Relaxed structures: MnSnO3

One point defect at a time was put into MnSnO3: O vacancy; Mn vacancy; Sn-on-Mn antisite. The perfect cell has 40 atoms. Its lattice was held, and the atoms relaxed.

A neutral O vacancy in MnSnO3 (R-3), 40-atom cell, spin-polarized, relaxed in r2SCAN:
39
Lattice="0 -6.191 -4.8291 -5.3616 3.0955 -4.8291 5.3616 3.0955 -4.8291" pbc="T T T"
Sn 0.003 -0.006 -12.311
O -0.729 -1.423 -10.894
O 1.59 0.045 -10.871
O -0.859 1.369 -10.912
Mn 2.799 -1.532 -10.156
Mn 0 3.141 -10.087
Mn -2.681 -1.6 -10.031
Mn -0.064 0.085 -9.313
O -1.868 -2.918 -8.376
O 3.532 -2.911 -8.406
O -4.306 -1.609 -8.357
O 3.336 -0.187 -8.418
O 0.858 1.708 -8.377
O -1.615 3.012 -8.39
O 0.73 4.517 -8.4
O -1.889 -0.122 -8.342
Sn 0.111 -2.935 -7.644
Sn -2.698 1.537 -7.452
Sn 2.682 1.525 -7.471
Sn -2.672 -1.568 -6.977
Sn 2.675 -1.599 -6.968
Sn -0.003 3.091 -7.009
O -0.699 -4.459 -6.165
O -3.425 0.102 -6.067
O 1.925 0.099 -6.101
O -1.082 1.64 -6.068
O 4.285 1.637 -6.1
O -3.57 2.898 -6.084
O 1.82 2.933 -6.086
O 1.685 -3.058 -5.969
O -0.881 -1.736 -6.034
Mn -0.022 0.002 -5.243
Mn 0.008 -3.098 -4.499
Mn -2.673 1.542 -4.392
Mn 2.671 1.524 -4.413
O -1.634 -0.089 -3.569
O 0.743 1.399 -3.62
O 0.856 -1.386 -3.55
Sn 0 0.039 -2.216

A neutral O vacancy in MnSnO3 (R-3), 40-atom cell, spin-polarized, relaxed in PBE:
39
Lattice="0 -6.2523 -4.8823 -5.4146 3.1261 -4.8823 5.4146 3.1261 -4.8823" pbc="T T T"
Sn 0.009 -0.007 -12.458
O -0.741 -1.427 -10.999
O 1.613 0.036 -10.981
O -0.85 1.401 -11.019
Mn 2.829 -1.538 -10.27
Mn 0.004 3.184 -10.198
Mn -2.705 -1.621 -10.137
Mn -0.088 0.127 -9.441
O 3.554 -2.958 -8.499
O -1.908 -2.947 -8.494
O -4.356 -1.607 -8.456
O 3.382 -0.204 -8.516
O 0.857 1.714 -8.47
O -1.634 3.059 -8.485
O 0.755 4.557 -8.502
O -1.885 -0.12 -8.433
Sn 0.109 -2.973 -7.755
Sn 2.705 1.528 -7.557
Sn -2.725 1.558 -7.535
Sn 0.001 3.124 -7.075
Sn -2.695 -1.578 -7.048
Sn 2.709 -1.625 -7.028
O -0.724 -4.501 -6.234
O 1.92 0.092 -6.165
O 4.327 1.637 -6.156
O -0.874 -1.737 -6.091
O -3.47 0.109 -6.12
O -1.092 1.65 -6.12
O -3.601 2.945 -6.147
O 1.85 2.975 -6.137
O 1.719 -3.116 -6.012
Mn -0.03 0.007 -5.299
Mn 0.015 -3.126 -4.574
Mn 2.697 1.537 -4.46
Mn -2.697 1.555 -4.437
O 0.759 1.387 -3.688
O 0.854 -1.425 -3.59
O -1.661 -0.081 -3.614
Sn -0.004 0.032 -2.241

A neutral Mn vacancy in MnSnO3 (R-3), 40-atom cell, spin-polarized, relaxed in r2SCAN:
39
Lattice="0 -6.191 -4.8291 -5.3616 3.0955 -4.8291 5.3616 3.0955 -4.8291" pbc="T T T"
Sn 0.017 -0.021 -12.157
O -0.814 -1.497 -10.98
O 1.717 -0.013 -11.003
O -0.815 1.558 -10.972
Mn -2.605 -1.488 -9.994
Mn 2.579 -1.516 -9.905
Mn 0.009 2.982 -9.892
O -1.8 -2.879 -8.455
O 1.236 -1.735 -8.451
O 3.365 -0.183 -8.539
O -1.526 2.974 -8.538
O 0.688 4.5 -8.453
O -4.334 -1.697 -8.408
O -2.145 -0.125 -8.37
O 3.593 -2.944 -8.289
O 0.924 1.846 -8.302
Sn -0.017 -3.052 -7.5
Sn 2.713 1.52 -7.516
Sn -2.696 1.574 -7.507
Sn 2.69 -1.562 -6.97
Sn -2.724 -1.537 -7.018
Sn 0.04 3.087 -6.958
O -0.896 -4.527 -6.079
O 1.576 -3.029 -6.055
O -0.871 -1.695 -6.141
O 1.936 0.149 -6.116
O -1.111 1.609 -6.106
O 4.292 1.577 -6.129
O -3.524 2.957 -6.145
O -3.641 0.072 -6.017
O 1.895 3.081 -5.989
Mn -0.01 -0.004 -5.245
Mn 0.041 -3.145 -4.397
Mn -2.72 1.579 -4.389
Mn 2.711 1.589 -4.389
O 0.842 -1.327 -3.587
O -1.612 -0.072 -3.596
O 0.726 1.447 -3.55
Sn -0.028 0.023 -2.164

A neutral Mn vacancy in MnSnO3 (R-3), 40-atom cell, spin-polarized, relaxed in PBE:
39
Lattice="0 -6.2523 -4.8823 -5.4146 3.1261 -4.8823 5.4146 3.1261 -4.8823" pbc="T T T"
Sn -0.011 -0.012 -12.275
O -0.864 -1.511 -11.082
O 1.736 -0.02 -11.09
O -0.862 1.54 -11.09
Mn -2.647 -1.505 -10.066
Mn 2.563 -1.513 -10.004
Mn 0.012 3.02 -10.031
O 3.391 -0.191 -8.659
O -1.849 -2.916 -8.575
O -1.567 3.023 -8.61
O -4.397 -1.684 -8.461
O 1.203 -1.744 -8.49
O -2.165 -0.176 -8.531
O 0.721 4.6 -8.504
O 3.602 -2.973 -8.428
O 0.946 1.913 -8.437
Sn -0.028 -3.113 -7.588
Sn 2.74 1.534 -7.611
Sn -2.699 1.566 -7.599
Sn -2.744 -1.555 -7.078
Sn 2.691 -1.597 -7.037
Sn 0.036 3.138 -7.047
O -0.848 -4.558 -6.162
O -0.857 -1.701 -6.203
O 1.928 0.157 -6.185
O -1.074 1.585 -6.195
O 4.346 1.579 -6.201
O -3.519 3.033 -6.188
O 1.625 -3.128 -6.087
O -3.602 0.118 -6.108
O 1.908 3.149 -6.044
Mn -0.01 -0.001 -5.281
Mn 0.034 -3.195 -4.451
Mn -2.77 1.572 -4.429
Mn 2.743 1.602 -4.435
O 0.856 -1.353 -3.634
O -1.614 -0.062 -3.649
O 0.747 1.442 -3.635
Sn -0.002 0.019 -2.182

A neutral Sn-on-Mn antisite in MnSnO3 (R-3), 40-atom cell, spin-polarized, relaxed in r2SCAN:
{"group": "R3", "cell": {"a": 10.723, "c": 14.487}, "sites": [["Mn", "3a", 0, 0, 0.6385], ["Mn", "9b", 0.0007, 0.4994, 0.3637], ["Mn", "9b", 0.0066, 0.5016, 0.6374], ["O", "9b", 0.0034, 0.8491, 0.2441], ["O", "9b", 0.0088, 0.3554, 0.2481], ["O", "9b", 0.0112, 0.8272, 0.5768], ["O", "9b", 0.0186, 0.1761, 0.0867], ["O", "9b", 0.0205, 0.6781, 0.0865], ["O", "9b", 0.1375, 0.4583, 0.084], ["O", "9b", 0.1516, 0.0058, 0.7548], ["O", "9b", 0.1761, 0.688, 0.581], ["Sn", "3a", 0, 0, 0.1497], ["Sn", "3a", 0, 0, 0.3699], ["Sn", "3a", 0, 0, 0.8492], ["Sn", "9b", 0.0021, 0.5001, 0.8489], ["Sn", "9b", 0.1679, 0.8313, 0.4857]]}
